Relaxed structures from a DFT study of Ge on Se's site in CdSe (P63mc)

They can include metastable forms and reference structures, such as a clean host or a free molecule. Learned potentials proposed many of the starting structures, and made any amorphous part.

A periodic cell (Cd24GeSe23, charge +3, net moment 1 μB), relaxed in DD-RSH-CAM:
48
Lattice="8.6326 0 -7.0431 -4.3163 7.476 -7.0431 4.3163 7.476 7.0431" pbc="T T T"
Ge 4.283 7.764 -12.257
Cd 1.911 8.625 -10.381
Se 6.466 8.771 -7.865
Se 4.303 4.994 -7.829
Se 2.162 8.741 -7.846
Cd 4.308 10.011 -7.053
Cd 4.278 2.502 -7.009
Cd 2.166 6.257 -6.97
Cd 6.417 6.284 -7.011
Se 4.36 2.564 -4.373
Se -2.303 6.277 -4.448
Se 2.169 6.34 -4.352
Se 6.394 6.303 -4.39
Se 8.641 9.887 -4.362
Se 0.041 10.037 -4.405
Se 4.352 10.076 -4.428
Se 6.64 13.72 -4.445
Cd 2.2 1.322 -3.499
Cd 0.082 5.068 -3.498
Cd 2.226 8.836 -3.488
Cd 6.417 8.783 -3.459
Cd 0.051 12.498 -3.474
Cd 4.284 5.038 -3.444
Cd 8.617 5.57 -3.381
Cd 8.661 12.257 -3.351
Cd 4.235 12.476 -3.448
Cd -1.795 8.62 -3.339
Se 8.558 5.014 -0.87
Se -0.027 5.127 -0.863
Se 2.181 8.779 -0.857
Se 0.005 12.428 -0.854
Se 2.189 1.26 -0.819
Se 4.317 5.023 -0.832
Se 10.756 8.703 -0.81
Se 6.453 8.761 -0.831
Se 4.377 12.468 -0.843
Cd -0.011 2.584 -0.648
Cd 10.765 6.147 -0.12
Cd 2.186 13.66 -0.139
Cd 4.329 2.56 0.008
Cd 2.192 6.301 -0.018
Cd 6.431 6.298 0.059
Cd 0.033 9.958 0.051
Cd 4.314 9.984 0.084
Se 2.225 6.239 2.631
Se 6.498 6.315 2.692
Se 4.32 10.048 2.748
Cd 2.192 8.713 3.547

A periodic cell (Cd24GeSe23, charge +2), relaxed in DD-RSH-CAM:
48
Lattice="8.6326 0 -7.0431 -4.3163 7.476 -7.0431 4.3163 7.476 7.0431" pbc="T T T"
Cd 3.061 7.752 -11.478
Se 2.229 8.944 -8.204
Se 6.447 8.873 -7.951
Se 4.375 5.023 -7.886
Cd 2.185 6.35 -7.285
Cd 6.562 13.499 -7.233
Cd -2.111 6.262 -7.093
Cd 6.479 6.378 -7.073
Cd 4.283 10.092 -6.952
Cd 4.423 2.56 -6.931
Se 2.035 6.312 -4.608
Se 6.527 12.882 -4.632
Se 6.369 6.433 -4.454
Se 0.124 9.999 -4.507
Se -2.281 6.266 -4.439
Se 8.82 9.757 -4.388
Se 4.307 9.921 -4.358
Se 4.6 2.653 -4.256
Cd -0.039 4.993 -3.654
Cd 4.194 5.227 -3.614
Cd 2.385 1.283 -3.463
Cd 2.193 8.677 -3.457
Cd 4.153 12.404 -3.499
Ge 6.954 2.558 -3.39
Cd 8.275 4.994 -3.41
Cd -1.695 8.565 -3.414
Cd 6.544 8.859 -3.436
Cd 8.783 12.155 -3.42
Se -0.014 5.133 -0.975
Se 4.313 5.149 -0.952
Se 0.143 12.405 -0.957
Se 4.341 12.48 -0.878
Se 2.274 1.312 -0.82
Se 8.56 5.075 -0.815
Se 10.842 8.635 -0.754
Se 2.203 8.719 -0.828
Se 6.554 8.887 -0.792
Cd 0.038 2.584 -0.714
Cd 4.417 2.686 -0.105
Cd 6.439 6.391 -0.002
Cd 0.043 9.962 0.031
Cd 2.159 6.246 0.083
Cd 4.331 9.998 0.092
Se 6.456 6.323 2.641
Se 1.996 5.966 2.706
Se 4.403 9.889 2.772
Cd 4.328 4.989 3.467
Cd 2.265 8.453 3.574

A periodic cell (Cd24GeSe23, charge +1, net moment 3 μB), relaxed in DD-RSH-CAM:
48
Lattice="8.6326 0 -7.0431 -4.3163 7.476 -7.0431 4.3163 7.476 7.0431" pbc="T T T"
Cd 2.011 8.632 -10.5
Se 4.305 4.974 -7.918
Se 2.165 8.709 -7.894
Se 6.464 8.729 -7.899
Cd 6.449 6.222 -7.058
Cd 6.478 13.691 -7.056
Cd 2.155 6.204 -7.027
Cd 4.31 9.963 -7.009
Se 4.309 2.511 -4.403
Ge 8.63 2.485 -4.401
Se -2.165 6.21 -4.4
Se 2.152 6.236 -4.389
Se 6.455 6.234 -4.416
Se 0.018 9.994 -4.409
Se 4.315 9.973 -4.383
Se 8.627 9.957 -4.392
Se 6.486 13.687 -4.413
Cd 0.01 4.969 -3.53
Cd 4.304 4.997 -3.509
Cd 8.638 5.168 -3.465
Cd -2.001 8.64 -3.462
Cd 2.165 8.719 -3.51
Cd 6.469 8.729 -3.509
Cd 8.631 12.439 -3.51
Cd 0.031 12.471 -3.496
Cd 4.316 12.458 -3.509
Se 2.18 1.227 -0.867
Se -0.004 5.005 -0.87
Se 4.317 4.983 -0.876
Se 8.623 4.97 -0.86
Se 2.15 8.724 -0.873
Se 6.467 8.709 -0.874
Se 10.761 8.706 -0.878
Se 0 12.452 -0.865
Se 4.32 12.45 -0.872
Cd -0.006 2.485 -0.188
Cd 4.323 2.504 -0.009
Cd 2.171 6.238 -0.016
Cd 6.458 6.23 0.011
Cd 0.007 9.969 0.012
Cd 4.314 9.958 -0.007
Cd 8.608 9.965 -0.006
Cd 2.166 13.68 -0.006
Se 2.194 6.226 2.634
Se 6.49 6.233 2.65
Se 4.321 9.962 2.644
Cd 2.158 8.729 3.504
Cd 6.469 8.717 3.518

A periodic cell (Cd24GeSe23, net moment 2 μB), relaxed in DD-RSH-CAM:
48
Lattice="8.6326 0 -7.0431 -4.3163 7.476 -7.0431 4.3163 7.476 7.0431" pbc="T T T"
Se 6.467 8.712 -8.02
Se 4.321 4.985 -7.925
Se 2.188 8.719 -7.867
Cd 4.334 2.496 -7.055
Cd 6.479 6.242 -7.059
Cd 8.603 9.952 -7.075
Cd 2.166 6.21 -7.027
Cd 0.026 9.983 -7.031
Cd 4.364 9.981 -7.042
Se 4.305 2.536 -4.41
Ge 8.648 2.561 -4.369
Se -2.112 6.121 -4.414
Se 2.139 6.235 -4.383
Se 6.416 6.326 -4.417
Se 0.023 9.98 -4.394
Se 4.312 9.997 -4.397
Se 8.63 9.974 -4.42
Se 6.493 13.759 -4.381
Cd -2.136 8.632 -3.675
Cd 0.037 4.929 -3.464
Cd 4.315 5.028 -3.517
Cd 2.172 8.726 -3.508
Cd 6.47 8.78 -3.495
Cd 4.328 12.485 -3.536
Cd 8.631 12.458 -3.526
Cd 6.397 1.281 -3.445
Cd 8.479 5 -3.444
Se 2.254 1.186 -0.923
Se 4.299 4.991 -0.871
Se 2.15 8.705 -0.863
Se 6.483 8.723 -0.857
Se 10.805 8.729 -0.892
Se 4.341 12.441 -0.892
Se -0.01 12.457 -0.867
Se -0.003 4.913 -0.816
Se 8.625 5.018 -0.799
Cd 0.093 2.359 -0.026
Cd 2.134 6.215 0.035
Cd 6.446 6.232 0.027
Cd 10.799 6.253 0.013
Cd 4.313 9.959 -0.008
Cd 2.178 13.659 -0.013
Se 4.321 9.941 2.64
Se 2.083 6.201 2.679
Se 6.454 6.214 2.664
Cd 4.268 4.997 3.529
Cd 2.148 8.706 3.494
Cd 6.486 8.709 3.482

A periodic cell (Cd24GeSe23, charge -1, net moment 1 μB), relaxed in DD-RSH-CAM:
48
Lattice="8.6326 0 -7.0431 -4.3163 7.476 -7.0431 4.3163 7.476 7.0431" pbc="T T T"
Cd 6.277 8.58 -10.573
Cd 2.349 8.752 -10.367
Se 4.324 4.967 -7.934
Se 6.47 8.702 -7.899
Se 2.136 8.719 -7.746
Cd 4.391 2.478 -7.032
Cd 2.175 6.189 -7.019
Cd 6.477 6.217 -7.018
Cd -0.064 9.959 -6.969
Cd 4.341 9.998 -7.032
Ge 8.646 2.557 -4.463
Se -2.136 6.119 -4.457
Se 4.442 2.458 -4.385
Se 2.191 6.22 -4.381
Se 6.395 6.322 -4.381
Se 4.292 9.998 -4.373
Se 8.639 9.959 -4.413
Se 6.475 13.748 -4.363
Se -0.108 9.915 -4.331
Cd 0.032 4.951 -3.566
Cd 8.621 12.447 -3.551
Cd 4.33 4.94 -3.502
Cd 8.496 4.948 -3.535
Cd 2.115 8.735 -3.548
Cd 6.463 8.782 -3.493
Cd 4.319 12.492 -3.533
Se 2.203 1.225 -0.988
Se -0.014 5.021 -0.949
Se 2.162 8.723 -0.891
Se 10.853 8.749 -0.914
Se -0.026 12.463 -0.882
Se 4.321 12.459 -0.882
Se 4.294 4.97 -0.849
Se 8.645 5.023 -0.842
Se 6.51 8.726 -0.846
Cd 2.144 13.72 -0.051
Cd 0.111 2.528 0.023
Cd 2.12 6.228 0.007
Cd 6.466 6.212 0.007
Cd 10.791 6.288 0.026
Cd -0.007 9.964 -0.024
Cd 4.324 9.964 -0.027
Se 2.094 6.234 2.648
Se 4.356 9.935 2.611
Se 6.434 6.197 2.65
Cd 6.558 8.719 3.427
Cd 4.24 4.963 3.503
Cd 2.18 8.715 3.5

A periodic cell (Cd24GeSe23, charge -2), relaxed in DD-RSH-CAM:
48
Lattice="8.6326 0 -7.0431 -4.3163 7.476 -7.0431 4.3163 7.476 7.0431" pbc="T T T"
Cd 4.344 5.05 -10.571
Cd 6.374 8.796 -10.546
Se 4.327 4.976 -7.911
Se 2.094 8.701 -7.864
Se 6.497 8.679 -7.843
Cd 4.296 9.953 -7.12
Cd 2.159 6.219 -7.045
Cd 6.504 6.194 -6.977
Cd -2.182 6.264 -7.046
Cd -0.06 9.926 -6.984
Cd 8.625 9.974 -7.04
Cd 6.463 13.736 -6.983
Cd 8.617 2.51 -6.912
Se 4.28 2.471 -4.416
Ge 8.637 2.485 -4.389
Se -2.116 6.233 -4.415
Se 2.221 6.216 -4.398
Se 4.328 9.96 -4.432
Se 8.639 10.022 -4.393
Se 6.501 6.257 -4.343
Se 0.049 9.945 -4.349
Se 6.44 13.678 -4.346
Cd 0.026 5.004 -3.577
Cd 6.579 1.311 -3.536
Cd 4.376 4.941 -3.525
Cd 8.687 4.854 -3.522
Cd 2.201 8.712 -3.531
Cd 6.486 8.742 -3.543
Cd 4.298 12.429 -3.531
Se -0.015 4.99 -0.956
Se 2.135 1.243 -0.938
Se 4.297 4.953 -0.864
Se 2.153 8.708 -0.876
Se 6.465 8.714 -0.884
Se 10.78 8.707 -0.931
Se -0.021 12.468 -0.875
Se 4.296 12.452 -0.874
Se 8.634 5.014 -0.815
Cd 2.116 6.192 -0.004
Cd 6.456 6.21 0.004
Cd 8.655 9.942 -0.005
Cd 4.309 9.958 -0.014
Se 2.171 6.289 2.627
Se 4.324 9.98 2.616
Se 6.451 6.207 2.65
Cd 4.271 4.969 3.504
Cd 6.471 8.71 3.491
Cd 2.16 8.752 3.496

A periodic cell (Cd24GeSe23, charge -1, net moment 1 μB), relaxed in DD-RSH-CAM:
48
Lattice="8.6326 0 -7.0431 -4.3163 7.476 -7.0431 4.3163 7.476 7.0431" pbc="T T T"
Cd 4.379 5.054 -10.554
Se 2.154 8.728 -8.002
Se 4.332 4.992 -7.905
Se 6.511 8.672 -7.89
Cd 2.163 6.254 -7.075
Cd 4.33 9.936 -7.094
Cd -2.153 6.243 -7.029
Cd 6.526 6.191 -6.997
Cd 0.001 9.937 -7.045
Cd 8.626 9.972 -7.047
Cd 6.484 13.699 -6.999
Cd 8.476 2.328 -6.929
Se 4.219 2.533 -4.429
Se -2.074 6.22 -4.39
Se 2.176 6.237 -4.415
Se 6.5 6.278 -4.359
Se 0.11 9.968 -4.404
Se 4.333 9.984 -4.425
Se 8.642 10.035 -4.401
Se 6.495 13.738 -4.36
Ge 8.738 2.524 -4.348
Cd 6.451 1.366 -3.67
Cd 0.044 4.964 -3.494
Cd 4.352 5.017 -3.537
Cd 2.221 8.712 -3.5
Cd -2.121 8.777 -3.547
Cd 6.492 8.767 -3.543
Cd 4.327 12.468 -3.544
Cd 8.601 4.902 -3.399
Se 10.684 8.656 -0.972
Se 2.126 1.249 -0.865
Se -0.009 4.867 -0.856
Se 4.296 4.967 -0.883
Se 2.149 8.68 -0.854
Se 6.438 8.716 -0.893
Se 0.003 12.465 -0.88
Se 4.317 12.461 -0.89
Se 8.614 5.005 -0.747
Cd 2.113 6.165 0.016
Cd 6.428 6.233 0.023
Cd 4.298 9.97 -0.013
Cd 8.598 9.96 -0.027
Se 4.326 9.965 2.626
Se 2.124 6.218 2.655
Se 6.465 6.234 2.666
Cd 2.152 8.72 3.437
Cd 4.29 4.977 3.503
Cd 6.449 8.706 3.557

A periodic cell (Cd24GeSe23, charge +3, atomic moments summing to 0.5 μB), relaxed in r2SCAN+rVV10:
48
Lattice="8.6326 0 -7.0431 -4.3163 7.476 -7.0431 4.3163 7.476 7.0431" pbc="T T T"
Cd 4.331 4.929 -10.486
Cd 1.663 8.441 -10.42
Se 4.291 4.97 -7.876
Se 2.163 8.663 -7.903
Se 6.429 8.713 -7.842
Cd 2.125 6.172 -6.998
Cd 6.422 6.203 -7.027
Cd 4.269 9.962 -7.036
Cd 8.578 9.962 -6.98
Cd 6.46 13.655 -7.011
Se 4.272 2.552 -4.419
Se -2.184 6.177 -4.396
Se 2.109 6.207 -4.362
Se 6.471 6.211 -4.401
Se 8.547 9.934 -4.361
Se 4.247 9.96 -4.412
Se -0.109 10.094 -4.439
Se 6.525 13.642 -4.398
Cd 2.166 1.241 -3.508
Cd -0.023 4.932 -3.512
Cd 4.306 5.019 -3.488
Cd 2.185 8.66 -3.489
Cd 6.38 8.702 -3.494
Cd 10.691 8.773 -3.487
Cd 4.366 12.414 -3.483
Cd 8.616 5.264 -3.353
Cd 0.208 12.569 -3.354
Cd -1.866 8.471 -3.313
Se 4.341 4.992 -0.868
Se 10.684 8.648 -0.858
Se 6.417 8.709 -0.865
Se 2.103 8.795 -0.875
Se 4.307 12.429 -0.855
Se 2.183 1.191 -0.838
Se -0.016 5.011 -0.836
Se 8.611 4.968 -0.817
Se -0.017 12.444 -0.792
Cd -0.06 2.441 -0.613
Cd 2.197 6.3 -0.165
Cd 4.357 2.494 -0.115
Cd 6.465 6.25 0.03
Cd 8.548 9.963 -0.016
Cd 2.163 13.645 0.012
Cd 4.296 9.961 0.054
Ge 1.867 3.622 1.873
Se 2.259 6.115 2.568
Se 6.58 6.251 2.656
Se 4.27 9.893 2.712

A periodic cell (Cd24GeSe23, charge +3, atomic moments summing to 0.5 μB), relaxed in r2SCAN+rVV10:
48
Lattice="8.6326 0 -7.0431 -4.3163 7.476 -7.0431 4.3163 7.476 7.0431" pbc="T T T"
Cd 1.889 8.46 -10.352
Se 4.276 4.974 -7.902
Se 6.513 8.77 -7.925
Se 2.195 8.682 -7.833
Cd 6.402 6.287 -7.173
Cd 6.513 13.642 -7.051
Cd 2.129 6.174 -6.989
Cd 4.348 9.947 -7.039
Cd 0.068 9.977 -7.008
Ge 6.801 3.629 -5.134
Se 4.465 2.624 -4.45
Se 6.413 6.138 -4.456
Se -2.177 6.166 -4.409
Se 2.076 6.282 -4.364
Se 4.366 9.916 -4.416
Se 0.091 10.047 -4.39
Se 6.52 13.659 -4.417
Se 8.708 9.895 -4.35
Cd -0.019 4.959 -3.486
Cd 2.221 8.761 -3.459
Cd 4.395 12.37 -3.486
Cd 8.638 12.388 -3.481
Cd 4.137 5.108 -3.363
Cd 8.689 5.212 -3.37
Cd -1.65 8.459 -3.401
Cd 6.519 8.808 -3.445
Cd 0.092 12.499 -3.428
Se 4.344 12.394 -0.857
Se 2.284 1.188 -0.848
Se -0.005 5.025 -0.813
Se 4.322 4.973 -0.798
Se 8.635 4.956 -0.821
Se 6.437 8.648 -0.839
Se 2.186 8.714 -0.833
Se 10.77 8.665 -0.839
Se 0.028 12.42 -0.821
Cd 0.057 2.449 -0.639
Cd 8.572 9.942 -0.14
Cd 2.18 6.249 0.016
Cd 2.199 13.625 -0.014
Cd 6.486 6.187 0.063
Cd 0.058 9.946 0.062
Cd 4.32 9.942 0.082
Se 2.227 6.157 2.653
Se 6.58 6.196 2.683
Se 4.421 9.925 2.738
Cd 2.229 8.638 3.538
Cd 6.553 8.639 3.555
